Relaxed structures: Pb2HfZrO6

In Pb2HfZrO6, every Hf atom was replaced by Nb or Sn. Each began in the structure of Pb2HfZrO6, and the atoms and the lattice relaxed within its symmetry.

Pb2NbZrO6 (P4/mmm), unstable to distortion according to a learned potential, relaxed in r2SCAN:
{"group": "P4/mmm", "cell": {"a": 4.11, "c": 8.227}, "sites": [["Nb", "1d", 0.5, 0.5, 0.5], ["O", "2e", 0, 0.5, 0.5], ["O", "2f", 0, 0.5, 0], ["O", "2h", 0.5, 0.5, 0.2563], ["Pb", "2g", 0, 0, 0.2496], ["Zr", "1c", 0.5, 0.5, 0]]}
